Relaxed structures: Ti5CN4

Films of Ti5CN4 with (110) faces were cut to different thicknesses. Each has the bulk's composition, and bare surfaces. Indices refer to the conventional cell of the ordered crystal (I4/mmm). On the cubic axes of the simpler crystal in which C and N aren't told apart, (110) is of the type {100}. The in-plane lattice was held at the bulk's, and all atoms relaxed.

Ti5CN4 (I4/mmm), relaxed in r2SCAN:
{"group": "I4/mmm", "cell": {"a": 3.004, "c": 21.269}, "sites": [["C", "2b", 0, 0, 0.5], ["N", "4e", 0, 0, 0.1008], ["N", "4e", 0, 0, 0.2998], ["Ti", "2a", 0, 0, 0], ["Ti", "4e", 0, 0, 0.2003], ["Ti", "4e", 0, 0, 0.4004]]}

Ti5CN4 (I4/mmm), relaxed in PBEsol:
{"group": "I4/mmm", "cell": {"a": 2.984, "c": 21.121}, "sites": [["C", "2b", 0, 0, 0.5], ["N", "4e", 0, 0, 0.1006], ["N", "4e", 0, 0, 0.2998], ["Ti", "2a", 0, 0, 0], ["Ti", "4e", 0, 0, 0.2003], ["Ti", "4e", 0, 0, 0.4001]]}

Ti5CN4 (I4/mmm), relaxed in r2SCAN+rVV10:
{"group": "I4/mmm", "cell": {"a": 2.999, "c": 21.23}, "sites": [["C", "2b", 0, 0, 0.5], ["N", "4e", 0, 0, 0.1008], ["N", "4e", 0, 0, 0.2998], ["Ti", "2a", 0, 0, 0], ["Ti", "4e", 0, 0, 0.2003], ["Ti", "4e", 0, 0, 0.4003]]}

The (110) surface of Ti5CN4 (I4/mmm), 4.2 Å film, relaxed in r2SCAN:
20
Lattice="4.2487 0 0 -2.1244 10.6342 0 0 0 15.1095" pbc="T T F"
C 0 0 6.428
N 2.124 2.145 6.499
N 0 4.262 6.466
N 2.124 6.372 6.466
N 0 8.489 6.499
Ti 2.124 0 6.565
Ti 0 2.117 6.586
Ti 2.124 4.264 6.603
Ti 0 6.371 6.603
Ti 2.124 8.517 6.586
Ti 0 0 8.544
Ti 2.124 2.117 8.524
Ti 0 4.264 8.506
Ti 2.124 6.371 8.506
Ti 0 8.517 8.524
N 0 2.145 8.611
N 2.124 4.262 8.643
N 0 6.372 8.643
N 2.124 8.489 8.611
C 2.124 0 8.681

The (110) surface of Ti5CN4 (I4/mmm), 4.2 Å film, relaxed in PBEsol:
20
Lattice="4.2197 0 0 -2.1099 10.5593 0 0 0 15.1095" pbc="T T F"
C 0 0 6.439
N 2.11 2.127 6.493
N 0 4.233 6.469
N 2.11 6.327 6.469
N 0 8.433 6.493
Ti 2.11 0 6.569
Ti 0 2.108 6.594
Ti 2.11 4.232 6.608
Ti 0 6.327 6.608
Ti 2.11 8.451 6.594
Ti 0 0 8.54
Ti 2.11 2.108 8.516
Ti 0 4.232 8.502
Ti 2.11 6.327 8.502
Ti 0 8.451 8.516
N 0 2.127 8.616
N 2.11 4.233 8.641
N 0 6.327 8.641
N 2.11 8.433 8.616
C 2.11 0 8.671

The (110) surface of Ti5CN4 (I4/mmm), 4.2 Å film, relaxed in r2SCAN+rVV10:
20
Lattice="4.2411 0 0 -2.1206 10.6149 0 0 0 15.1095" pbc="T T F"
C 0 0 6.426
N 2.121 2.141 6.499
N 0 4.255 6.467
N 2.121 6.36 6.467
N 0 8.474 6.499
Ti 2.121 0 6.564
Ti 0 2.114 6.584
Ti 2.121 4.255 6.602
Ti 0 6.36 6.602
Ti 2.121 8.501 6.584
Ti 0 0 8.545
Ti 2.121 2.114 8.525
Ti 0 4.255 8.508
Ti 2.121 6.36 8.508
Ti 0 8.501 8.525
N 0 2.141 8.61
N 2.121 4.255 8.643
N 0 6.36 8.643
N 2.121 8.474 8.61
C 2.121 0 8.683

The (110) surface of Ti5CN4 (I4/mmm), 6.3 Å film, relaxed in r2SCAN:
30
Lattice="4.2487 0 0 -2.1244 10.6342 0 0 0 17.219" pbc="T T F"
C 0 0 6.393
N 0 4.272 6.445
N 2.124 6.362 6.445
N 2.124 2.157 6.456
N 0 8.477 6.456
Ti 2.124 0 6.556
Ti 0 2.108 6.608
Ti 2.124 4.246 6.628
Ti 0 6.388 6.628
Ti 2.124 8.526 6.608
Ti 0 0 8.609
C 2.124 0 8.609
N 0 2.134 8.609
Ti 2.124 2.108 8.609
N 2.124 4.245 8.609
Ti 0 4.264 8.609
N 0 6.39 8.609
Ti 2.124 6.37 8.609
Ti 0 8.526 8.609
N 2.124 8.501 8.609
Ti 0 2.108 10.611
Ti 2.124 4.246 10.591
Ti 0 6.388 10.591
Ti 2.124 8.526 10.611
Ti 2.124 0 10.663
C 0 0 10.826
N 2.124 2.157 10.763
N 0 4.272 10.774
N 2.124 6.362 10.774
N 0 8.477 10.763

The (110) surface of Ti5CN4 (I4/mmm), 6.3 Å film, relaxed in PBEsol:
30
Lattice="4.2197 0 0 -2.1099 10.5593 0 0 0 17.219" pbc="T T F"
C 0 0 6.415
N 2.11 2.135 6.464
N 0 4.241 6.451
N 2.11 6.319 6.451
N 0 8.424 6.464
Ti 2.11 0 6.568
Ti 0 2.105 6.622
Ti 2.11 4.219 6.639
Ti 0 6.34 6.639
Ti 2.11 8.454 6.622
Ti 0 0 8.609
C 2.11 0 8.609
N 0 2.117 8.609
Ti 2.11 2.097 8.609
Ti 0 4.233 8.609
N 2.11 4.216 8.609
N 0 6.343 8.609
Ti 2.11 6.327 8.609
N 2.11 8.443 8.609
Ti 0 8.462 8.609
Ti 0 2.105 10.597
Ti 2.11 4.219 10.58
Ti 0 6.34 10.58
Ti 2.11 8.454 10.597
Ti 2.11 0 10.651
C 0 0 10.804
N 2.11 2.135 10.755
N 0 4.241 10.768
N 2.11 6.319 10.768
N 0 8.424 10.755

The (110) surface of Ti5CN4 (I4/mmm), 6.3 Å film, relaxed in r2SCAN+rVV10:
30
Lattice="4.2411 0 0 -2.1206 10.6149 0 0 0 17.219" pbc="T T F"
C 0 0 6.393
N 0 4.264 6.446
N 2.121 6.351 6.446
N 2.121 2.153 6.458
N 0 8.462 6.458
Ti 2.121 0 6.557
Ti 0 2.106 6.609
Ti 2.121 4.238 6.628
Ti 0 6.377 6.628
Ti 2.121 8.509 6.609
Ti 0 0 8.609
C 2.121 0 8.609
N 0 2.13 8.609
Ti 2.121 2.106 8.609
N 2.121 4.237 8.609
Ti 0 4.257 8.609
N 0 6.378 8.609
Ti 2.121 6.358 8.609
Ti 0 8.509 8.609
N 2.121 8.485 8.609
Ti 0 2.106 10.61
Ti 2.121 4.238 10.591
Ti 0 6.377 10.591
Ti 2.121 8.509 10.61
Ti 2.121 0 10.662
C 0 0 10.826
N 2.121 2.153 10.761
N 0 4.264 10.773
N 2.121 6.351 10.773
N 0 8.462 10.761

The (110) surface of Ti5CN4 (I4/mmm), 8.4 Å film, relaxed in r2SCAN:
40
Lattice="4.2487 0 0 -2.1244 10.6342 0 0 0 19.3285" pbc="T T F"
C 0 0 6.376
Ti 2.124 0 6.544
N 2.124 2.162 6.472
N 0 4.274 6.469
N 2.124 6.36 6.469
N 0 8.472 6.472
Ti 0 2.108 6.605
Ti 2.124 4.243 6.629
Ti 0 6.391 6.629
Ti 2.124 8.526 6.605
Ti 0 0 8.633
C 2.124 0 8.561
N 0 2.137 8.565
N 2.124 4.243 8.573
N 0 6.391 8.573
N 2.124 8.497 8.565
Ti 2.124 2.102 8.658
Ti 0 4.265 8.66
Ti 2.124 6.369 8.66
Ti 0 8.532 8.658
Ti 2.124 0 10.696
Ti 0 2.102 10.671
Ti 2.124 4.265 10.669
Ti 0 6.369 10.669
Ti 2.124 8.532 10.671
C 0 0 10.768
N 2.124 2.137 10.764
N 0 4.243 10.755
N 2.124 6.391 10.755
N 0 8.497 10.764
Ti 2.124 2.108 12.724
Ti 0 4.243 12.699
Ti 2.124 6.391 12.699
Ti 0 8.526 12.724
Ti 0 0 12.784
N 0 2.162 12.857
N 2.124 4.274 12.86
N 0 6.36 12.86
N 2.124 8.472 12.857
C 2.124 0 12.952

The (110) surface of Ti5CN4 (I4/mmm), 8.4 Å film, relaxed in PBEsol:
40
Lattice="4.2197 0 0 -2.1099 10.5593 0 0 0 19.3285" pbc="T T F"
C 0 0 6.404
N 2.11 2.141 6.485
N 0 4.243 6.481
N 2.11 6.316 6.481
N 0 8.418 6.485
Ti 2.11 0 6.564
Ti 0 2.101 6.626
Ti 2.11 4.214 6.646
Ti 0 6.345 6.646
Ti 2.11 8.458 6.626
Ti 0 0 8.636
C 2.11 0 8.572
N 0 2.119 8.576
N 2.11 4.215 8.584
N 0 6.344 8.584
N 2.11 8.44 8.576
Ti 2.11 2.094 8.663
Ti 0 4.233 8.664
Ti 2.11 6.327 8.664
Ti 0 8.466 8.663
Ti 2.11 0 10.692
Ti 0 2.094 10.665
N 0 4.215 10.745
Ti 2.11 4.233 10.665
Ti 0 6.327 10.665
N 2.11 6.344 10.745
Ti 2.11 8.466 10.665
C 0 0 10.757
N 2.11 2.119 10.752
N 0 8.44 10.752
Ti 2.11 2.101 12.702
Ti 0 4.214 12.682
Ti 2.11 6.345 12.682
Ti 0 8.458 12.702
Ti 0 0 12.765
N 0 2.141 12.843
N 2.11 4.243 12.847
N 0 6.316 12.847
N 2.11 8.418 12.843
C 2.11 0 12.924

The (110) surface of Ti5CN4 (I4/mmm), 8.4 Å film, relaxed in r2SCAN+rVV10:
40
Lattice="4.2411 0 0 -2.1206 10.6149 0 0 0 19.3285" pbc="T T F"
C 0 0 6.378
Ti 2.121 0 6.547
N 2.121 2.158 6.475
N 0 4.266 6.47
N 2.121 6.349 6.47
N 0 8.457 6.475
Ti 0 2.106 6.607
Ti 2.121 4.236 6.63
Ti 0 6.379 6.63
Ti 2.121 8.509 6.607
Ti 0 0 8.634
C 2.121 0 8.563
N 0 2.133 8.566
N 2.121 4.236 8.575
N 0 6.379 8.575
N 2.121 8.482 8.566
Ti 2.121 2.1 8.659
Ti 0 4.257 8.66
Ti 2.121 6.358 8.66
Ti 0 8.515 8.659
Ti 2.121 0 10.694
Ti 0 2.1 10.669
Ti 2.121 4.257 10.668
Ti 0 6.358 10.668
Ti 2.121 8.515 10.669
C 0 0 10.766
N 2.121 2.133 10.762
N 0 4.236 10.753
N 2.121 6.379 10.753
N 0 8.482 10.762
Ti 2.121 2.106 12.722
Ti 0 4.236 12.698
Ti 2.121 6.379 12.698
Ti 0 8.509 12.722
Ti 0 0 12.782
N 0 2.158 12.853
N 2.121 4.266 12.858
N 0 6.349 12.858
N 2.121 8.457 12.853
C 2.121 0 12.951
